Computed properties of DyRuNi (Imma)

DyRuNi was derived from YRuNi (Imma) by replacing Y by Dy.

Method
PBEsol: plane-wave DFT (VASP), gave the structure
MACE-MPA-0: machine-learned potential, relaxed for itself

Computing times, on virtual CPUs of a shared Intel Xeon server
Method | k-points | One run
PBEsol (VASP) | 10×10×10 | 13 min on 16 CPUs
MACE-MPA-0 | n/a | under 1 s on 1 CPU
One run is the wall time to compute the 6-atom cell from scratch, at fixed geometry with those k-points, plus any analysis of its bands, orbitals and charges, which differs between methods.

PBEsol: Without U the 4f levels lie too near the Fermi level. The density of states is a broadened average over interpolated bands, and can be 20% or more from the value at the Fermi level itself. The spins were started parallel, and another order may lie lower.

Structure
The crystal is orthorhombic (Imma). Its primitive cell in POSCAR format:
DyRuNi
1.0
-2.5048 2.5432 3.7216
2.5048 -2.5432 3.7216
2.5048 2.5432 -3.7216
Ni Dy Ru
2 2 2
Direct
0.5 0 0.5
0 0 0
0.3711 0.6211 0.75
0.6289 0.3789 0.25
0 0.5 0
0 0 0.5

Stability
At 0 K, MACE-MPA-0 finds no imaginary vibration in a supercell of 48 atoms.

Properties
Formation energy (eV/atom): PBEsol gives −0.357, MACE-MPA-0 gives −0.390
Spin moment per atom (μB): PBEsol gives 1.63
Volume per atom (Å³): PBEsol gives 15.80, MACE-MPA-0 gives 16.76
Bulk modulus (GPa): MACE-MPA-0 gives 133
Density of states at E_F (states/eV per atom): PBEsol gives 2.70

It has no band gap in PBEsol, and the states at the Fermi level are mainly Dy f.